Computed properties of Au2NiSn (R3m)

Au2NiSn was modelled from Au2CuSn (R3m) by replacing Cu by Ni.

We optimised the atoms and lattice with plane-wave r2SCAN in our DFT code, keeping the symmetry. For comparison we relaxed it with the hybrid HSE06 (our DFT code), PBEsol (our DFT code) and the hybrid HSE12+SOC (our DFT code).

Computing times, on virtual CPUs of a shared AMD EPYC server
Method | k-points | One run
r2SCAN (our DFT code) | 11×11×11 | 76 s on 1 CPU
r2SCAN (VASP) | 11×11×11 | not given
PBEsol (our DFT code) | 11×11×11 | 49 s on 1 CPU
r2SCAN (our DFT code, second run) | 11×11×11 | 43 s on 1 CPU
HSE06 (our DFT code) | 9×9×9 | 61 s on 6 CPUs
HSE12+SOC (our DFT code) | 9×9×9 | 3.3 min on 16 CPUs
One run is the wall time to compute the 4-atom cell from scratch, at fixed geometry with those k-points, plus any analysis of its bands, orbitals and charges, which differs between methods.

The properties listed below are for a state with no moment on Ni. The Fermi velocity is from interpolated bands, which at times puts it 10 to 20% too low. HSE06 tends to make a metal's bands too wide and its moments too large, so a GGA is often nearer to measurement. HSE12+SOC tends to make a metal's bands too wide and its moments too large, so a GGA is often nearer to measurement. HSE12 is a refit of the screened hybrid HSE06, with more exact exchange. The density of states is a broadened average over interpolated bands, and can be 20% or more from the value at the Fermi level itself.

The crystal is trigonal (R3m). Its primitive cell in POSCAR format:
Au2NiSn
1.0
2.148 1.2402 4.5961
-2.148 1.2402 4.5961
0 -2.4803 4.5961
Ni Sn Au
1 1 2
Direct
0.4007 0.4007 0.4007
0.2173 0.2173 0.2173
0.0018 0.0018 0.0018
0.7895 0.7895 0.7895

At 0 K, PBEsol finds no imaginary vibration at the zone centre, though the machine-learned potential SevenNet-0 finds almost no stiffness against one strain. In r2SCAN it is unstable against its elements.

Formation energy (eV/atom): r2SCAN gives 0.049, HSE06 gives 0.039, PBEsol gives −0.004
Volume per atom (Å³): r2SCAN gives 18.36, HSE06 gives 18.27, PBEsol gives 17.95, HSE12+SOC gives 18.04
Density of states at E_F (states/eV per atom): r2SCAN gives 0.52, HSE06 gives 0.38, PBEsol gives 0.55, HSE12+SOC gives 0.34
Highest phonon at Γ (cm⁻¹): HSE06 gives 196, PBEsol gives 209
Mean Fermi velocity (10⁵ m/s): r2SCAN gives 6.5, HSE06 gives 8.7, PBEsol gives 6.2, HSE12+SOC gives 9.3

It has no band gap in r2SCAN. It has none in HSE06 or HSE12+SOC either.